Fe4Ga2SnGe (I4/mmm)

Fe4Ga2SnGe was modelled from Fe4Al3Ge (P4/mmm) by replacing Al by Ga, then replacing 33.3% of the Ga by Sn in an ordered pattern.

How was it computed?
The geometry is from PBEsol (420 eV cutoff) under symmetry constraints. Values from the machine-learned potential MACE-MPA-0 follow a separate relaxation.

Computing times, on virtual CPUs of a shared AMD EPYC server
Method | k-points | One run
PBEsol | 8×8×8 | 85 s on 4 CPUs
MACE-MPA-0 | n/a | under 1 s on 1 CPU
One run is the wall time to compute the 16-atom cell from scratch, at fixed geometry with those k-points, plus any analysis of its bands, orbitals and charges, which differs between methods.

The density of states is a broadened average over interpolated bands, and can be 20% or more from the value at the Fermi level itself. The spins were started parallel, and another order may lie lower.

Where are the atoms?
data_Fe4Ga2SnGe
_symmetry_space_group_name_H-M 'I4/mmm'
_symmetry_Int_Tables_number 139
_cell_length_a 4.106
_cell_length_b 4.106
_cell_length_c 23.426
_cell_angle_alpha 90
_cell_angle_beta 90
_cell_angle_gamma 90
loop_
_atom_site_label
_atom_site_fract_x
_atom_site_fract_y
_atom_site_fract_z
Ga1 0 0 0
Ga2 0 0 0.5
Sn1 0 0 0.125
Ga3 0 0 0.3766
Fe1 0 0.5 0.0597
Fe2 0 0.5 0.192
Ge1 0 0 0.2523

What is known of its stability?
At 0 K, MACE-MPA-0 finds it unstable, with imaginary vibration at the zone centre (down to 48i cm⁻¹). Its PBEsol energy of mixing from Fe4Ga3Ge and Fe4Sn3Ge in the P4/mmm structure is +8 meV/atom.

What does the calculation predict?
Method | Formation energy (eV/atom) | Spin moment per atom (μB) | Volume per atom (Å³) | Density of states within 0.4 eV of E_F (states/eV per atom)
PBEsol | −0.028 | 0.09 | 12.34 | 0.97
MACE-MPA-0 | 0.071 | n/a | 13.31 | n/a

It has no band gap in PBEsol, and the states at the Fermi level are mainly Fe d. r2SCAN in a DFT program has no result, as it relaxes the crystal to another structure.